Relaxed structures: C2NH8Br

In C2NH8Br, one N atom in 4 was replaced by Ge or As. All runs used one cell of 48 atoms, in which the atoms and the lattice relaxed.

C2NH8Br (P21/m), relaxed in HSE06+D3 (VASP):
{"group": "P2_1/m", "cell": {"a": 4.517, "b": 6.145, "c": 8.299, "beta": 92.6}, "sites": [["Br", "2e", 0.3998, 0.75, 0.6642], ["C", "2e", 0.0638, 0.75, 0.2096], ["C", "2e", 0.1449, 0.25, 0.9376], ["H", "2e", 0.0199, 0.25, 0.047], ["H", "2e", 0.0405, 0.75, 0.4607], ["H", "4f", 0.2046, 0.6057, 0.2144], ["H", "4f", 0.234, 0.1128, 0.6349], ["H", "4f", 0.2862, 0.1059, 0.9402], ["N", "2e", 0.1029, 0.25, 0.6406]]}

C2NH8Br (P21/m), relaxed in rVV10 (our DFT code):
{"group": "P2_1/m", "cell": {"a": 4.468, "b": 6.103, "c": 8.286, "beta": 91.65}, "sites": [["Br", "2e", 0.4147, 0.75, 0.6662], ["C", "2e", 0.0735, 0.75, 0.203], ["C", "2e", 0.1429, 0.25, 0.942], ["H", "2e", 0.0184, 0.25, 0.0544], ["H", "2e", 0.0528, 0.75, 0.4586], ["H", "4f", 0.216, 0.6034, 0.2063], ["H", "4f", 0.2288, 0.1104, 0.6349], ["H", "4f", 0.2865, 0.1039, 0.9419], ["N", "2e", 0.0945, 0.25, 0.6422]]}

C2NH8Br (P21/m), relaxed in r2SCAN+D3(BJ) (our DFT code):
{"group": "P2_1/m", "cell": {"a": 4.478, "b": 6.118, "c": 8.212, "beta": 91.76}, "sites": [["Br", "2e", 0.406, 0.75, 0.6648], ["C", "2e", 0.0673, 0.75, 0.2061], ["C", "2e", 0.1446, 0.25, 0.9407], ["H", "2e", 0.0198, 0.25, 0.0525], ["H", "2e", 0.0406, 0.75, 0.461], ["H", "4f", 0.2085, 0.6048, 0.2102], ["H", "4f", 0.2354, 0.1122, 0.6346], ["H", "4f", 0.2867, 0.1052, 0.9412], ["N", "2e", 0.1028, 0.25, 0.6408]]}

Ge substituting for N in C2NH8Br (P21/m), 1 in 4, spin-polarized, relaxed in HSE06+D3 (VASP):
48
Lattice="-4.5934 5.8158 -0.0694 -4.5934 -5.8158 -0.0694 4.2355 0 9.5893" pbc="T T T"
H -4.63 -4.362 0.022
H -4.423 -1.506 0.092
H -4.423 4.414 0.092
C -5.348 1.454 0.219
H -5.995 0.577 0.301
H -5.995 2.331 0.301
C -5.184 -4.362 0.962
H -5.822 -3.478 0.981
H -1.229 0.57 1.05
H -3.624 0.579 1.209
H -3.624 2.329 1.209
C -4.272 1.454 1.29
H -3.573 -5.246 2.102
C -4.21 -4.362 2.117
H -3.573 -3.478 2.102
Ge -5.014 1.454 3.078
H -1.456 -3.162 3.335
H -6.05 0.254 3.266
Br -2.269 -1.274 3.504
N -0.316 1.454 3.497
Br -2.269 4.182 3.504
H -0.921 0.623 3.592
H -0.921 2.285 3.592
H -3.961 1.454 4.179
H 0.345 1.454 4.299
H -5.208 -1.274 5.437
H -0.614 -1.634 5.507
H -3.985 -2.174 6.112
H -3.906 -0.482 6.138
H 0.687 -2.426 6.208
N -4.539 -1.305 6.214
H 0.609 -0.734 6.181
N 0.055 -1.603 6.284
Br 1.577 1.454 6.257
Br -2.701 1.454 6.537
H -1.226 -2.539 7.627
C -0.646 -1.616 7.594
H -1.329 -0.766 7.588
H -1.329 3.674 7.588
C -0.646 4.524 7.594
H -1.226 5.447 7.627
H 1.017 -2.387 8.732
C 0.345 -1.527 8.731
H 0.937 -0.612 8.658
H -3.576 -0.521 8.662
H 0.937 3.52 8.658
C 0.345 4.435 8.731
H -0.694 1.454 8.801

Ge substituting for N in C2NH8Br (P21/m), 1 in 4, spin-polarized, relaxed in rVV10 (our DFT code):
48
Lattice="-4.6651 5.7994 0.0149 -4.6651 -5.7994 0.0149 4.1376 0 9.2847" pbc="T T T"
H -5.889 0.569 0.168
C -5.23 1.45 0.186
H -5.889 2.331 0.168
H -4.38 -1.568 0.321
H -4.38 4.468 0.321
C -5.425 -4.35 0.879
H -6.064 -3.461 0.967
H -1.399 0.562 0.952
C -4.329 1.45 1.421
H -3.679 0.566 1.454
H -3.679 2.334 1.454
H -3.694 -5.238 1.867
C -4.332 -4.35 1.939
H -3.694 -3.461 1.867
H -1.739 -3.119 3.003
H -6.404 0.219 3.018
Ge -5.423 1.45 3.058
N -0.252 1.45 3.311
H -0.865 0.615 3.458
H -0.865 2.285 3.458
Br -2.462 -1.034 3.695
Br -2.462 3.934 3.695
H 0.473 1.45 4.068
H -4.643 1.45 4.379
H -0.79 -1.561 5.398
H -5.455 -1.339 5.413
H 0.542 -2.397 6.035
H -4.123 -0.503 6.05
H -4.179 -2.202 6.094
H 0.486 -0.698 6.079
N -0.086 -1.571 6.167
N -4.751 -1.329 6.182
Br 1.539 1.45 6.177
Br -2.772 1.45 6.351
H -1.365 -2.537 7.524
C -0.763 -1.62 7.512
H -1.433 -0.752 7.547
H -1.433 3.652 7.547
C -0.763 4.52 7.512
H -1.365 5.437 7.524
H -0.519 1.45 8.531
H 0.921 -2.466 8.595
C 0.267 -1.583 8.633
C -4.398 -1.316 8.648
H 0.885 -0.677 8.565
H -3.744 -0.434 8.61
H 0.885 3.577 8.565
H -0.834 -4.35 9.164

Ge substituting for N in C2NH8Br (P21/m), 1 in 4, spin-polarized, relaxed in r2SCAN+D3(BJ) (our DFT code):
48
Lattice="-4.5562 5.7736 -0.132 -4.5562 -5.7736 -0.132 4.3339 0 9.4534" pbc="T T T"
H -4.37 -1.49 0.121
H -5.869 0.567 0.144
C -5.221 1.443 0.081
H -5.869 2.32 0.144
H -4.37 4.377 0.121
C -5.118 -4.33 0.815
H -5.754 -3.447 0.863
H -1.198 0.56 0.995
H -3.525 0.569 1.121
H -3.525 2.318 1.121
C -4.173 1.443 1.183
H -3.465 -5.215 1.9
C -4.099 -4.33 1.931
H -3.465 -3.445 1.9
Ge -4.986 1.443 2.944
H -6.01 0.241 3.071
H -1.454 -3.128 3.203
Br -2.29 -1.21 3.395
N -0.209 1.443 3.4
Br -2.29 4.097 3.395
H -0.817 0.615 3.507
H -0.817 2.272 3.507
H -3.995 1.443 4.095
H 0.471 1.443 4.187
H -5.145 -1.229 5.277
H -0.589 -1.658 5.409
H -3.903 -2.136 5.915
N -4.456 -1.269 6.036
H 0.653 -0.75 6.047
H -3.821 -0.449 5.95
H 0.735 -2.438 6.082
N 0.1 -1.617 6.168
Br 1.688 1.443 6.173
Br -2.535 1.443 6.345
C -0.567 -1.619 7.505
H -1.243 -0.765 7.509
H -1.243 3.652 7.509
C -0.567 4.506 7.505
H -1.147 -2.54 7.558
H -1.147 5.426 7.558
H 1.054 -0.613 8.502
H -3.427 -0.499 8.458
H -0.439 1.443 8.539
H 1.054 3.5 8.502
H 1.129 -2.388 8.59
C 0.464 -1.524 8.607
C 0.464 4.411 8.607
H -0.268 -4.33 9.308

As substituting for N in C2NH8Br (P21/m), 1 in 4, relaxed in HSE06+D3 (VASP):
48
Lattice="-4.5133 6.1599 -0.0543 -4.5133 -6.1599 -0.0543 4.1319 0 8.8788" pbc="T T T"
H -4.449 -1.544 0.261
H -5.807 0.66 0.325
C -5.165 1.54 0.256
H -5.807 2.42 0.325
H -4.449 4.624 0.261
H -5.652 -3.735 0.625
C -5.015 -4.62 0.656
H -1.138 0.655 0.679
H -3.463 0.655 1.294
C -4.096 1.54 1.327
H -3.463 2.425 1.294
H -3.515 -5.508 1.935
C -4.148 -4.62 1.893
H -3.515 -3.732 1.935
Br -2.243 -1.228 3.148
H -5.768 0.314 3.145
As -4.9 1.54 3.069
Br -2.243 4.308 3.148
H -1.255 -3.394 3.2
H -1.06 0.699 3.225
N -0.453 1.54 3.184
H -1.06 2.381 3.225
H 0.145 1.54 4.03
H -3.922 1.54 4.235
H -5.114 -1.55 4.885
H -0.6 -1.53 4.939
H -3.892 -2.389 5.635
H -3.852 -0.713 5.601
H 0.662 -2.367 5.656
N -4.469 -1.534 5.693
N 0.044 -1.546 5.747
H 0.622 -0.691 5.689
Br 1.563 1.54 5.854
Br -2.893 1.54 6.166
H -1.29 -2.509 7.017
C -0.702 -1.59 7.03
H -1.378 -0.734 7.022
H -1.378 3.814 7.022
C -0.702 4.67 7.03
H -1.29 5.588 7.017
H -0.582 1.54 8.141
H 0.904 -2.415 8.21
C 0.245 -1.545 8.206
H -3.61 -0.665 8.155
H 0.856 -0.642 8.178
H 0.856 3.722 8.178
C 0.245 4.625 8.206
H -0.258 -4.62 8.641

As substituting for N in C2NH8Br (P21/m), 1 in 4, relaxed in rVV10 (our DFT code):
48
Lattice="-4.4712 6.1019 -0.084 -4.4712 -6.1019 -0.084 4.151 0 8.8969" pbc="T T T"
H -5.731 0.639 0.243
C -5.086 1.525 0.168
H -5.731 2.412 0.243
H -4.417 -1.532 0.293
H -4.417 4.583 0.293
C -4.935 -4.576 0.591
H -5.577 -3.686 0.577
H -1.106 0.635 0.661
H -3.366 0.633 1.203
C -3.999 1.525 1.238
H -3.366 2.418 1.203
C -4.033 -4.576 1.818
H -3.399 -5.472 1.855
H -3.399 -3.681 1.855
As -4.811 1.525 3.016
Br -2.273 -1.217 3.123
H -5.695 0.284 3.078
Br -2.273 4.268 3.123
H -1.224 -3.335 3.162
H -0.991 0.677 3.214
N -0.376 1.525 3.169
H -0.991 2.374 3.214
H 0.238 1.525 4.018
H -3.833 1.525 4.206
H -5.097 -1.518 4.866
H -0.626 -1.533 4.95
H -3.847 -2.365 5.607
H -3.812 -0.67 5.574
H 0.659 -2.381 5.658
N -4.434 -1.502 5.673
H 0.624 -0.686 5.691
N 0.037 -1.549 5.757
Br 1.635 1.525 5.886
Br -2.788 1.525 6.142
H -1.288 -2.516 7.067
C -0.697 -1.591 7.073
H -1.373 -0.726 7.071
H -1.373 3.777 7.071
C -0.697 4.642 7.073
H -1.288 5.567 7.067
H -3.532 -0.628 8.149
H -0.486 1.525 8.063
H 0.939 -2.423 8.233
C 0.282 -1.543 8.238
H 0.9 -0.637 8.19
H 0.9 3.688 8.19
C 0.282 4.594 8.238
H -0.175 -4.576 8.573

As substituting for N in C2NH8Br (P21/m), 1 in 4, relaxed in r2SCAN+D3(BJ) (our DFT code):
48
Lattice="-4.4755 6.0971 -0.0775 -4.4755 -6.0971 -0.0775 4.1433 0 8.8344" pbc="T T T"
C -5.109 1.524 0.193
H -4.406 -1.51 0.278
H -5.749 0.644 0.268
H -5.749 2.405 0.268
H -4.406 4.559 0.278
C -4.957 -4.573 0.607
H -5.594 -3.688 0.586
H -1.118 0.639 0.664
H -3.399 0.638 1.22
H -3.399 2.41 1.22
C -4.03 1.524 1.259
C -4.076 -4.573 1.836
H -3.446 -5.462 1.879
H -3.446 -3.683 1.879
As -4.829 1.524 3.008
Br -2.269 -1.217 3.11
H -5.701 0.303 3.077
Br -2.269 4.265 3.11
H -1.226 -3.351 3.155
H -1.032 0.684 3.195
N -0.423 1.524 3.157
H -1.032 2.365 3.195
H 0.176 1.524 4.004
H -3.86 1.524 4.18
H -5.065 -1.502 4.829
H -0.589 -1.547 4.907
H -3.801 -0.665 5.549
H 0.674 -2.383 5.627
H -3.833 -2.343 5.566
N -4.416 -1.491 5.634
H 0.643 -0.706 5.643
N 0.059 -1.557 5.712
Br 1.608 1.524 5.826
Br -2.815 1.524 6.103
H -1.266 -2.505 7.009
C -0.681 -1.585 7.008
H -1.352 -0.727 6.994
H -1.352 3.776 6.994
C -0.681 4.634 7.008
H -1.266 5.553 7.009
H -0.519 1.524 8.033
H -3.534 -0.652 8.096
H 0.895 -0.623 8.117
H 0.895 3.671 8.117
H 0.941 -2.397 8.173
C 0.286 -1.526 8.17
C 0.286 4.574 8.17
H -0.199 -4.573 8.54
